FeMnSbO6 (P42nm)

The starting structure is that of FeVSbO6 (P42nm), with Fe replaced by Mn, and V replaced by Fe.

Method
VASP relaxed the atoms and the lattice in PBE+U, with PBE PAW potentials (O, Mn_pv, Fe_pv, Sb), a 520 eV cutoff, Gaussian smearing of 0.05 eV, U = 3.9 eV on Mn d, U = 5.3 eV on Fe d and 5×5×3 k-points along the computed cell's own vectors. r2SCAN was run once at that geometry, with no U, from the same starting spins. The spins are collinear and spin–orbit coupling is left out, so no moment has an orbital part. An atom's moment is the part within a sphere round it, so the atoms' moments needn't add up to the cell's. In a test, such moments on V to Ni lay typically 0.2 to 0.4 μB from measured ordered moments. In a test, a search of spin orders like the one below ended with antiparallel spins for three in four known antiferromagnets, and with parallel ones for seven in eight ferromagnets.

Computing times, on virtual CPUs of a shared Intel Xeon server
Method | k-points | Work | Runs | Total CPU time
PBE+U (VASP) | 5×5×3 | 1 cell of 18 atoms, relaxed | 4 | 22 min
r2SCAN (VASP) | 5×5×3 | 1 cell of 18 atoms, fixed geometry | 1 | 25 min
A total includes any relaxation, mostly from another method's geometry, and further runs for band edges, spin states, other properties or references, whose cells and meshes can differ.

The PBE+U formation energy is against the pure elements, each relaxed by the same method but with no U on Mn or Fe. It includes the fitted corrections of Wang et al. (2021) that the Materials Project uses: −0.687 eV for each O, −1.668 eV for each Mn and −2.256 eV for each Fe. In a test on known compounds, such values lay typically 0.05 eV per atom from measured enthalpies, and over 0.18 in one case of ten. It doesn't show whether the crystal is stable against other compounds.

Results
Property | Method and value
Net spin moment of the 18-atom cell | PBE+U gives 16.00 μB, r2SCAN gives 16.00 μB
Formation energy | PBE+U gives −1.817 eV/atom
Volume | PBE+U gives 10.90 Å³ per atom

In PBE+U the state given has parallel spins, and a gap at the computed k-points. Its spins started with sizes of 5 μB on Mn and 5 μB on Fe. The crystal was first relaxed from a start with parallel spins, and two other patterns of signs were then tried at that geometry. The first state is the one given. The nearest other had antiparallel spins that cancel, and lay 26 meV per atom of Fe or Mn above it. An order that wasn't tried may lie lower. The relaxation kept the symmetry of the atoms and their starting spins. Any distortions of under 0.02 Å were then averaged out.

Structure
The crystal is tetragonal (P42nm). Its 18-atom cell in extended XYZ format, in Å:
18
Lattice="4.6237 0 0 0 4.6237 0 0 0 9.173" pbc="T T T"
O 3.239 1.385 1.53
O 1.385 3.239 1.53
O 3.697 3.697 6.117
O 0.927 0.927 6.117
O 3.192 1.432 4.629
O 1.432 3.192 4.629
O 3.744 3.744 0.043
O 0.88 0.88 0.043
O 3.195 1.429 7.604
O 1.429 3.195 7.604
O 3.741 3.741 3.018
O 0.883 0.883 3.018
Mn 0 0 1.535
Mn 2.312 2.312 6.122
Fe 2.312 2.312 9.166
Fe 0 0 4.58
Sb 0 0 7.637
Sb 2.312 2.312 3.051

Spin moments in μB, in the same order of atoms:
PBE+U: 0.04 0.04 0.04 0.04 0.02 0.02 0.02 0.02 0.06 0.06 0.06 0.06 3.24 3.24 4.31 4.31 0.03 0.03
r2SCAN: 0.09 0.09 0.09 0.09 0.07 0.07 0.07 0.07 0.12 0.12 0.12 0.12 3.04 3.04 4.12 4.12 0.04 0.04